Relaxed structures: K3YbV2O8

One point defect at a time was put into K3YbV2O8: O vacancy (2-fold site); K vacancy (20-fold site). The perfect cell has 28 atoms. Its lattice was held, and the atoms relaxed.

K3YbV2O8 (P-3m1), relaxed in PBEsol (VASP):
{"group": "P-3m1", "cell": {"a": 5.872, "c": 7.52}, "sites": [["K", "1a", 0, 0, 0], ["K", "2d", "1/3", "2/3", 0.6698], ["O", "2d", "1/3", "2/3", 0.0097], ["O", "6i", 0.1753, 0.3507, 0.3162], ["V", "2d", "1/3", "2/3", 0.2334], ["Yb", "1b", 0, 0, 0.5]]}

K3YbV2O8 (P-3m1), relaxed in r2SCAN (our DFT code):
{"group": "P-3m1", "cell": {"a": 5.891, "c": 7.488}, "sites": [["K", "1a", 0, 0, 0], ["K", "2d", "1/3", "2/3", 0.3183], ["O", "2d", "1/3", "2/3", 0.978], ["O", "6i", 0.1742, 0.3483, 0.6768], ["V", "2d", "1/3", "2/3", 0.7582], ["Yb", "1b", 0, 0, 0.5]]}

A neutral K vacancy (20-fold site) in K3YbV2O8 (P-3m1), 28-atom cell, spin-polarized, relaxed in PBEsol (VASP) (doubtful):
27
Lattice="5.8723 0 0 -2.9361 5.0855 0 0 0 15.0392" pbc="T T T"
O 2.922 1.703 0.064
K -2.92 5.076 0.096
V 2.936 1.695 1.749
O 1.56 0.896 2.397
O 4.32 0.896 2.381
O 2.94 3.287 2.397
Yb 5.87 0.001 3.754
K 2.933 1.697 5.005
O -0.004 1.765 5.175
O -1.413 4.206 5.178
O 1.406 4.206 5.175
V -0.003 3.392 5.718
O -0.001 3.391 7.419
K 5.869 0.002 7.521
O 2.938 1.694 7.59
V 2.936 1.695 9.277
O 1.543 0.892 9.892
O 4.328 0.891 9.895
O 2.936 3.303 9.892
K 0 3.39 9.987
Yb 0.001 0 11.278
K 2.939 1.694 12.557
O 0.003 1.779 12.67
O -1.391 4.193 12.663
O 1.397 4.194 12.67
V 0.002 3.389 13.28
O -0.005 3.393 14.967
